Relaxed structures: PbTiO3

A uniaxial stress strained PbTiO3 along [001]. Positive strain is tensile. The atoms and the rest of the lattice relaxed, so that the only stress is the imposed one.

PbTiO3 (P4mm), -0.8% uniaxial strain along [001], relaxed in PBE (VASP):
{"group": "P4mm", "cell": {"a": 3.848, "c": 4.723}, "sites": [["O", "1b", 0.5, 0.5, 0.9665], ["O", "2c", 0, 0.5, 0.4873], ["Pb", "1a", 0, 0, 0.1526], ["Ti", "1b", 0.5, 0.5, 0.5964]]}

PbTiO3 (P4mm), +0.8% uniaxial strain along [001], relaxed in PBE (VASP):
{"group": "P4mm", "cell": {"a": 3.836, "c": 4.799}, "sites": [["O", "1b", 0.5, 0.5, 0.9621], ["O", "2c", 0, 0.5, 0.4866], ["Pb", "1a", 0, 0, 0.1568], ["Ti", "1b", 0.5, 0.5, 0.5982]]}

PbTiO3 (P4mm), +1.6% uniaxial strain along [001], relaxed in PBE (VASP):
{"group": "P4mm", "cell": {"a": 3.831, "c": 4.837}, "sites": [["O", "1b", 0.5, 0.5, 0.96], ["O", "2c", 0, 0.5, 0.4862], ["Pb", "1a", 0, 0, 0.1588], ["Ti", "1b", 0.5, 0.5, 0.599]]}

PbTiO3 (P4mm), +1.6% uniaxial strain along [001], other dimensions held, relaxed in PBE (VASP):
{"group": "P4mm", "cell": {"a": 3.842, "c": 4.837}, "sites": [["O", "1b", 0.5, 0.5, 0.9591], ["O", "2c", 0, 0.5, 0.4862], ["Pb", "1a", 0, 0, 0.1601], ["Ti", "1b", 0.5, 0.5, 0.5985]]}
